Relaxed structures: La2PtAl

Films of La2PtAl with (11-20) faces were cut to different thicknesses. Each has the bulk's composition, and bare surfaces. The in-plane lattice was held at the bulk's, and all atoms relaxed.

La2PtAl (R3m), relaxed in r2SCAN+rVV10:
{"group": "R3m", "cell": {"a": 4.564, "c": 16.322}, "sites": [["Al", "3a", 0, 0, 0.2293], ["La", "3a", 0, 0, 0.0056], ["La", "3a", 0, 0, 0.7928], ["Pt", "3a", 0, 0, 0.5738]]}

The (11-20) surface of La2PtAl (R3m), 6.8 Å film, relaxed in r2SCAN:
12
Lattice="7.728 -0.1635 0 -2.1932 5.8323 0 0 0 17.5307" pbc="T T F"
Al 5.469 0.358 6.343
La 2.907 2.936 6.348
La 0.26 5.123 6.585
Pt -0.083 1.962 6.715
La 5.11 2.255 8.765
Al 0.813 2.945 8.765
Pt 2.501 4.805 8.765
La 5.311 5.564 8.765
Pt -0.083 1.962 10.816
La 0.26 5.123 10.946
Al 5.469 0.358 11.188
La 2.907 2.936 11.183

The (11-20) surface of La2PtAl (R3m), 6.8 Å film, relaxed in PBEsol:
12
Lattice="7.4788 0.0123 0 -1.9947 5.6046 0 0 0 17.5307" pbc="T T F"
Al 5.354 0.394 6.402
La 2.904 2.831 6.427
La 0.277 5.014 6.472
Pt -0.026 1.889 6.708
La 4.942 2.376 8.765
Al 0.732 3.008 8.765
Pt 2.542 4.767 8.765
La 5.431 5.485 8.765
Pt -0.026 1.889 10.823
Al 5.354 0.394 11.129
La 2.904 2.831 11.103
La 0.277 5.014 11.059

The (11-20) surface of La2PtAl (R3m), 6.8 Å film, relaxed in r2SCAN+rVV10:
12
Lattice="7.5769 -0.0328 0 -2.0547 5.6887 0 0 0 17.5307" pbc="T T F"
Al 5.412 0.401 6.349
La 2.912 2.891 6.35
La 0.302 5.083 6.488
Pt -0.047 1.911 6.723
La 4.954 2.306 8.765
Al 0.768 2.998 8.765
Pt 2.553 4.775 8.765
La 5.413 5.516 8.765
Pt -0.047 1.911 10.808
La 0.302 5.083 11.043
Al 5.412 0.401 11.182
La 2.912 2.891 11.181

The (11-20) surface of La2PtAl (R3m), 9.1 Å film, relaxed in r2SCAN:
16
Lattice="7.728 -0.1635 0 -2.1932 5.8323 0 0 0 19.7961" pbc="T T F"
Al 5.464 0.324 6.425
La 0.276 4.957 6.364
La 2.842 2.838 6.46
Pt -0.12 1.961 6.719
La 7.722 -0.156 8.721
Pt 2.568 4.868 8.692
Al 0.617 3.137 8.816
La 5.227 2.344 8.887
La 0.267 5.342 10.909
Al 5.577 0.14 10.98
Pt -0.199 2.034 11.104
La 2.762 2.842 11.075
Pt 2.648 4.795 13.077
La 0.075 0.003 13.336
La 5.237 1.959 13.432
Al 0.504 3.322 13.371

The (11-20) surface of La2PtAl (R3m), 9.1 Å film, relaxed in PBEsol:
16
Lattice="7.4788 0.0123 0 -1.9947 5.6046 0 0 0 19.7961" pbc="T T F"
La 0.297 4.863 6.363
Al 5.345 0.389 6.45
La 2.865 2.782 6.467
Pt -0.033 1.871 6.725
Pt 2.554 4.809 8.699
Al 0.653 3.06 8.829
La -1.928 5.553 8.771
La 5.037 2.46 8.853
La 0.3 5.256 10.944
Al 5.39 0.264 10.967
La 2.809 2.757 11.025
Pt -0.188 2.001 11.097
Pt 2.709 4.679 13.071
Al 0.608 3.185 13.346
La -1.871 5.578 13.329
La 5.033 2.067 13.433

The (11-20) surface of La2PtAl (R3m), 9.1 Å film, relaxed in r2SCAN+rVV10:
16
Lattice="7.5769 -0.0328 0 -2.0547 5.6887 0 0 0 19.7961" pbc="T T F"
La 0.291 4.905 6.329
Al 5.394 0.386 6.426
La 2.877 2.818 6.428
Pt -0.052 1.893 6.714
Pt 2.579 4.84 8.693
Al 0.646 3.101 8.806
La -2.014 5.654 8.75
La 5.108 2.433 8.868
La 0.292 5.293 10.929
Al 5.462 0.24 10.99
La 2.802 2.793 11.046
Pt -0.182 2.012 11.103
Pt 2.709 4.721 13.082
Al 0.578 3.246 13.37
La -1.938 5.679 13.368
La 5.107 2.045 13.467

The (11-20) surface of La2PtAl (R3m), 11.3 Å film, relaxed in r2SCAN:
20
Lattice="7.728 -0.1635 0 -2.1932 5.8323 0 0 0 22.0615" pbc="T T F"
La 0.207 4.915 6.262
Al 5.434 0.316 6.441
La 2.854 2.836 6.453
Pt -0.102 1.945 6.685
La 0.01 0.025 8.709
Pt 2.592 4.836 8.706
Al 0.58 3.215 8.762
La 5.245 2.318 8.896
Al 5.589 0.087 11.031
Pt -0.178 2.097 11.031
La 2.786 2.822 11.031
La 0.339 5.274 11.031
La 5.245 2.318 13.166
Al 0.58 3.215 13.3
La 0.01 0.025 13.352
Pt 2.592 4.836 13.355
Pt -0.102 1.945 15.377
Al 5.434 0.316 15.62
La 2.854 2.836 15.608
La 0.207 4.915 15.799

The (11-20) surface of La2PtAl (R3m), 11.3 Å film, relaxed in PBEsol:
20
Lattice="7.4788 0.0123 0 -1.9947 5.6046 0 0 0 22.0615" pbc="T T F"
Al 5.358 0.383 6.417
La 0.307 4.918 6.394
La 2.879 2.809 6.459
Pt -0.007 1.858 6.717
Pt 2.541 4.793 8.728
La 5.029 2.39 8.813
Al 0.667 3.043 8.819
La 5.504 5.525 8.769
Al 5.346 0.26 11.031
Pt -0.17 2.018 11.031
La 2.883 2.763 11.031
La 0.318 5.213 11.031
La 5.029 2.39 13.248
Al 0.667 3.043 13.242
Pt 2.541 4.793 13.334
La 5.504 5.525 13.293
Pt -0.007 1.858 15.345
Al 5.358 0.383 15.644
La 2.879 2.809 15.602
La 0.307 4.918 15.667

The (11-20) surface of La2PtAl (R3m), 11.3 Å film, relaxed in r2SCAN+rVV10:
20
Lattice="7.5769 -0.0328 0 -2.0547 5.6887 0 0 0 22.0615" pbc="T T F"
La 0.256 4.911 6.289
Al 5.391 0.379 6.415
La 2.895 2.832 6.415
Pt -0.023 1.868 6.685
Pt 2.582 4.815 8.706
La 5.117 2.39 8.848
Al 0.637 3.127 8.764
La -2.03 5.648 8.751
Al 5.435 0.212 11.031
Pt -0.161 2.059 11.031
La 2.834 2.791 11.031
La 0.344 5.226 11.031
La 5.117 2.39 13.214
Al 0.637 3.127 13.297
La -2.03 5.648 13.311
Pt 2.582 4.815 13.355
Pt -0.023 1.868 15.377
Al 5.391 0.379 15.647
La 2.895 2.832 15.646
La 0.256 4.911 15.773

The (11-20) surface of La2PtAl (R3m), 13.6 Å film, relaxed in r2SCAN:
24
Lattice="7.728 -0.1635 0 -2.1932 5.8323 0 0 0 24.3269" pbc="T T F"
La 0.189 4.9 6.284
Al 5.421 0.324 6.452
La 2.866 2.83 6.45
Pt -0.105 1.931 6.688
La 0.001 0.008 8.707
Pt 2.579 4.834 8.685
Al 0.599 3.177 8.766
La 5.22 2.367 8.875
Al 5.557 0.138 10.988
Pt -0.173 2.076 11.038
La 2.809 2.829 11.04
La 0.344 5.242 11.027
La 5.304 2.244 13.3
Al 0.597 3.136 13.339
Pt 2.594 4.91 13.289
La -2.152 5.827 13.287
La 0.259 5.365 15.452
Al 5.56 0.179 15.56
Pt -0.189 2 15.642
La 2.769 2.843 15.62
Pt 2.662 4.766 17.639
Al 0.461 3.322 17.875
La -2.095 5.828 17.877
La 5.149 1.902 18.043

The (11-20) surface of La2PtAl (R3m), 13.6 Å film, relaxed in PBEsol:
24
Lattice="7.4788 0.0123 0 -1.9947 5.6046 0 0 0 24.3269" pbc="T T F"
Al 5.344 0.403 6.425
La 0.3 4.915 6.401
La 2.896 2.812 6.451
Pt -0.005 1.837 6.71
Pt 2.557 4.781 8.718
La 5.011 2.398 8.845
Al 0.674 3.02 8.799
La 5.495 5.515 8.763
Al 5.365 0.265 11.036
Pt -0.163 2.011 11.044
La 2.843 2.759 11.044
La 0.345 5.176 10.985
La 5.082 2.379 13.342
Al 0.628 3.061 13.291
Pt 2.579 4.819 13.283
La -1.893 5.555 13.283
Al 5.41 0.224 15.528
La 0.274 5.194 15.482
Pt -0.185 1.973 15.608
La 2.753 2.707 15.564
Pt 2.737 4.645 17.617
La 0.154 0.003 17.876
La 5.037 2.119 17.926
Al 0.607 3.199 17.902

The (11-20) surface of La2PtAl (R3m), 13.6 Å film, relaxed in r2SCAN+rVV10:
24
Lattice="7.5769 -0.0328 0 -2.0547 5.6887 0 0 0 24.3269" pbc="T T F"
La 0.259 4.914 6.317
Al 5.386 0.391 6.411
La 2.909 2.83 6.409
Pt -0.026 1.854 6.684
Pt 2.577 4.812 8.687
La 5.535 5.593 8.74
La 5.088 2.407 8.849
Al 0.651 3.088 8.76
Al 5.436 0.238 11.014
Pt -0.16 2.041 11.035
La 2.836 2.794 11.039
La 0.358 5.207 10.994
La 5.173 2.346 13.333
Al 0.621 3.098 13.313
Pt 2.601 4.869 13.292
La -1.979 5.654 13.287
La 0.272 5.268 15.477
Al 5.467 0.227 15.566
Pt -0.184 1.984 15.639
La 2.774 2.765 15.587
Pt 2.735 4.682 17.643
La 0.148 0.002 17.918
Al 0.57 3.252 17.916
La 5.075 2.053 18.01
